Crystal record: Pt2GeSi (P4mm)

The starting structure is that of NiSi (Pmmn), with half of the Si replaced by Ge and Ni replaced by Pt in one ordered arrangement.

We optimised the atoms and lattice with plane-wave PBEsol in GPAW, keeping the symmetry. For comparison we relaxed it with the machine-learned potential MACE-MPA-0.

Computing times, on virtual CPUs of a shared server
Method | k-points | One run
PBEsol (GPAW) | 11×11×8 | 66 s on 2 CPUs
MACE-MPA-0 | n/a | under 1 s on 1 CPU
One run is the wall time to compute the 4-atom cell from scratch, at fixed geometry with those k-points, plus any analysis of its bands, orbitals and charges, which differs between methods.

The density of states is a broadened average over interpolated bands, and can be 20% or more from the value at the Fermi level itself. The Fermi velocity is from interpolated bands, which at times puts it 10 to 20% too low.

data_Pt2GeSi
_symmetry_space_group_name_H-M 'P4mm'
_symmetry_Int_Tables_number 99
_cell_length_a 3.468
_cell_length_b 3.468
_cell_length_c 5.011
_cell_angle_alpha 90
_cell_angle_beta 90
_cell_angle_gamma 90
loop_
_atom_site_label
_atom_site_fract_x
_atom_site_fract_y
_atom_site_fract_z
Si1 0.5 0.5 0.8283
Ge1 0 0 0.167
Pt1 0 0 0.6749
Pt2 0.5 0.5 0.3298

Property | PBEsol | MACE-MPA-0
Formation energy (eV/atom) | −0.527 | −0.472
Volume per atom (Å³) | 15.07 | 15.30
Bulk modulus (GPa) | n/a | 179
Density of states at E_F (states/eV per atom) | 0.16 | n/a
Shear modulus (GPa) | n/a | 59
Debye temperature from elasticity (K) | n/a | 283
Highest phonon at Γ (cm⁻¹) | 338 | 305
Mean Fermi velocity (10⁵ m/s) | 7.9 | n/a

It has no band gap in PBEsol.

At 0 K, PBEsol finds no imaginary vibration at the zone centre.